Orthorhombic Ba2Tl2O5 from first principles

This crystal was modelled from Ba2In2O5 (Ima2) by replacing In by Tl.

How was it computed?
Structure relaxed by PBEsol in our DFT code. Relaxed separately: the machine-learned potential MACE-MPA-0.

Computing times, on virtual CPUs of a shared AMD EPYC server
Method | k-points | One run
PBEsol (our DFT code) | 6×6×6 | 2.9 min on 1 CPU
TASK (VASP) | 6×6×6 | not given
r2SCAN (our DFT code) | 6×6×6 | 1.9 min on 1 CPU
HSEsol+SOC (our DFT code) | 3×3×3 | 3.7 min on 8 CPUs
HSE06 (our DFT code) | 6×6×6 | 80 s on 16 CPUs
MACE-MPA-0 | n/a | under 1 s on 1 CPU
One run is the wall time to compute the 18-atom cell from scratch, at fixed geometry with those k-points, plus any analysis of its bands, orbitals and charges, which differs between methods.

Where are the atoms?
data_Ba2Tl2O5
_symmetry_space_group_name_H-M 'Ima2'
_symmetry_Int_Tables_number 46
_cell_length_a 16.869
_cell_length_b 6.311
_cell_length_c 6.071
_cell_angle_alpha 90
_cell_angle_beta 90
_cell_angle_gamma 90
loop_
_atom_site_label
_atom_site_fract_x
_atom_site_fract_y
_atom_site_fract_z
O1 0.25 0.1171 0.1142
O2 0.0129 0.2423 0.2448
O3 0.1376 0.5734 0.0477
Tl1 0 0 0.5017
Tl2 0.25 0.0573 0.4762
Ba1 0.1092 0.519 0.4941

Ba has 7 O at 2.63 to 2.97 Å.

What does the calculation predict?
Method | Formation energy (eV/atom) | Volume per atom (Å³) | Bulk modulus (GPa) | Highest TO phonon at Γ (cm⁻¹)
PBEsol | −1.652 | 17.95 | n/a | 551
MACE-MPA-0 | −1.718 | 18.95 | 72 | 494

It has no band gap in PBEsol. It has none in HSE06 either.

What is known of its stability?
At 0 K, PBEsol finds it unstable, with imaginary vibration at the zone centre (down to 202i cm⁻¹).